Relaxed structures: CaH2F4

One point defect at a time was put into CaH2F4: F vacancy; Ca vacancy. The perfect cell has 28 atoms. Its lattice was held, and the atoms relaxed.

CaH2F4 (Fddd), relaxed in WC (SIESTA):
{"group": "Fddd", "origin": 2, "cell": {"a": 5.545, "b": 10.098, "c": 10.458}, "sites": [["Ca", "8b", 0.125, 0.125, 0.625], ["F", "32h", 0.0389, 0.3056, 0.4932], ["H", "16g", 0.125, 0.125, 0.0047]]}

A neutral F vacancy in CaH2F4 (Fddd), 28-atom cell, spin-polarized, relaxed in HSE06 (VASP):
27
Lattice="-5.5785 0 0 0 -5.0624 -5.3677 0 -5.0624 5.3677" pbc="T T T"
F -4.717 -5.691 -4.081
H -0.033 -5.061 -4.05
F -0.989 -4.367 -4.048
Ca -1.421 -2.604 -2.584
F -2.304 -8.239 -1.371
H -1.36 -7.568 -1.377
F -0.451 -6.923 -1.396
F -3.649 -5.758 -1.35
F -5.081 -3.19 -1.415
H -4.174 -2.499 -1.376
F -3.275 -1.835 -1.376
H -2.748 -5.122 -1.283
F -1.818 -4.429 -1.214
Ca -2.807 -10.076 -0.011
Ca -5.426 -5.028 -0.015
F -3.747 -4.314 1.248
H -1.453 -2.549 1.347
F -3.351 -8.097 1.385
H -4.273 -7.51 1.395
F -5.283 -6.87 1.417
H -2.323 -5.451 1.415
F -0.584 -3.246 1.378
F -2.332 -1.8 1.359
Ca -4.17 -2.603 2.601
F -0.954 -5.72 4.013
H -0.018 -5.048 4.03
F -4.695 -4.392 4.084

A neutral F vacancy in CaH2F4 (Fddd), 28-atom cell, spin-polarized, relaxed in PBEsol (VASP):
27
Lattice="-5.565 0 0 0 -5.0309 -5.2762 0 -5.0309 5.2762" pbc="T T T"
F -4.686 -5.691 -4.02
H -0.034 -5.031 -3.987
F -0.973 -4.335 -3.989
Ca -1.441 -2.552 -2.568
F -2.292 -8.212 -1.368
H -1.361 -7.522 -1.37
F -0.449 -6.847 -1.393
F -5.087 -3.188 -1.413
H -4.187 -2.483 -1.372
F -3.278 -1.798 -1.369
F -3.647 -5.741 -1.304
H -2.74 -5.07 -1.244
F -1.825 -4.361 -1.19
Ca -2.806 -10.02 -0.003
Ca -5.434 -5.002 -0.016
F -3.691 -4.345 1.236
H -1.424 -2.539 1.338
F -2.308 -1.805 1.345
F -3.326 -8.092 1.361
H -4.267 -7.475 1.37
F -5.255 -6.83 1.394
H -2.414 -5.338 1.36
F -0.527 -3.246 1.373
Ca -4.151 -2.579 2.571
F -0.949 -5.699 3.976
H -0.022 -5.011 3.988
F -4.68 -4.329 4.04

A neutral F vacancy in CaH2F4 (Fddd), 28-atom cell, spin-polarized, relaxed in r2SCAN (VASP):
27
Lattice="-5.5559 0 0 0 -5.0592 -5.2428 0 -5.0592 5.2428" pbc="T T T"
F -4.699 -5.728 -4
H -0.034 -5.061 -3.967
F -0.961 -4.347 -3.969
Ca -1.437 -2.574 -2.542
F -2.274 -8.263 -1.366
H -1.359 -7.558 -1.371
F -0.467 -6.87 -1.393
F -5.06 -3.218 -1.415
H -4.181 -2.495 -1.37
F -3.296 -1.792 -1.37
F -3.623 -5.787 -1.292
H -2.738 -5.106 -1.23
F -1.836 -4.382 -1.172
Ca -2.802 -10.072 -0.004
Ca -5.422 -5.028 -0.014
F -3.687 -4.341 1.214
H -1.427 -2.549 1.335
F -2.293 -1.795 1.343
F -3.338 -8.146 1.354
H -4.262 -7.526 1.363
F -5.24 -6.864 1.39
H -2.344 -5.439 1.359
F -0.553 -3.265 1.37
Ca -4.149 -2.59 2.55
F -0.935 -5.74 3.955
H -0.023 -5.03 3.97
F -4.697 -4.337 4.026

A neutral F vacancy in CaH2F4 (Fddd), 28-atom cell, spin-polarized, relaxed in WC (SIESTA):
27
Lattice="-5.545 0 0 0 -5.049 -5.229 0 -5.049 5.229" pbc="T T T"
F -4.673 -5.716 -3.995
H -0.039 -5.05 -3.953
F -0.974 -4.343 -3.956
Ca -1.433 -2.575 -2.531
F -2.288 -8.243 -1.363
H -1.357 -7.547 -1.359
F -0.446 -6.865 -1.383
F -5.064 -3.207 -1.406
H -4.172 -2.488 -1.357
F -3.268 -1.793 -1.363
F -3.63 -5.769 -1.299
H -2.723 -5.097 -1.234
F -1.81 -4.38 -1.163
Ca -2.799 -10.049 -0.007
Ca -5.398 -5.019 -0.011
F -3.687 -4.323 1.205
F -3.307 -8.126 1.349
H -1.432 -2.548 1.319
F -2.303 -1.793 1.333
H -4.255 -7.504 1.364
F -5.237 -6.852 1.392
H -2.366 -5.398 1.395
F -0.544 -3.27 1.366
Ca -4.145 -2.588 2.534
F -0.951 -5.721 3.934
H -0.024 -5.026 3.944
F -4.668 -4.335 4.005
